Relaxed structures: YMnSi

In YMnSi, every Si atom was replaced by C, Al or Ga. Each began in the structure of YMnSi, and the atoms and the lattice relaxed within its symmetry.

YMnAl (P4/nmm), held on the lattice of YMnSi, spin-polarized, relaxed in PBEsol:
{"group": "P4/nmm", "origin": 2, "cell": {"a": 3.876, "c": 7.082}, "sites": [["Al", "2c", 0.25, 0.25, 0.7875], ["Mn", "2a", 0.25, 0.75, 0], ["Y", "2c", 0.25, 0.25, 0.3344]]}
